Computed properties of Co4Cd3Sn3 (P2/m)

This crystal was derived from Pt4Cd3Sn3 (P2/m; itself made from Al3Ni2 by substitution) by replacing Pt by Co.

PBEsol: plane-wave DFT (our DFT code), gave the structure
SevenNet-l3i5: machine-learned potential, relaxed for itself
r2SCAN: meta-GGA DFT (our DFT code), relaxed for itself
LDA: plane-wave DFT (VASP), at the PBEsol geometry

Computing times, on virtual CPUs of a shared Intel Xeon (Granite Rapids) server
Method | k-points | One run
PBEsol (our DFT code) | 6×8×4 | 3.6 min on 4 CPUs
LDA (VASP) | 6×8×4 | not given
r2SCAN (our DFT code) | 6×8×4 | 1.9 min on 12 CPUs
SevenNet-l3i5 | n/a | 1 s on 1 CPU
One run is the wall time to compute the 10-atom cell from scratch, at fixed geometry with those k-points, plus any analysis of its bands, orbitals and charges, which differs between methods.

The density of states is a broadened average over interpolated bands, and can be 20% or more from the value at the Fermi level itself. The spins were started parallel, and another order may lie lower.

The crystal is monoclinic (P2/m). Its primitive cell in extended XYZ format, in Å:
10
Lattice="5.2469 0 -0.0064 0 4.2817 0 -0.0091 0 7.5272" pbc="T T T"
Cd 0 0 0
Cd 3.455 2.141 6.381
Cd 1.783 2.141 1.14
Sn 1.927 0 5.11
Sn -0.005 2.141 3.764
Sn 3.311 0 2.411
Co 4.544 0 4.918
Co 0.778 2.141 6.133
Co 4.459 2.141 1.388
Co 0.694 0 2.602

Property | Method and value
Formation energy (eV/atom) | PBEsol gives 0.066, SevenNet-l3i5 gives 0.046
Spin moment per atom (μB) | PBEsol gives 0.14, r2SCAN gives 0.44, LDA gives 0.00
Volume per atom (Å³) | PBEsol gives 16.91, SevenNet-l3i5 gives 17.86
Bulk modulus (GPa) | SevenNet-l3i5 gives 92
Density of states at E_F (states/eV per atom) | PBEsol gives 0.93, r2SCAN gives 0.65, LDA gives 0.97

It has no band gap in PBEsol, and the states at the Fermi level are mainly Co d.

At 0 K, SevenNet-l3i5 finds no imaginary vibration in a supercell of 40 atoms. In PBEsol it is unstable against its elements.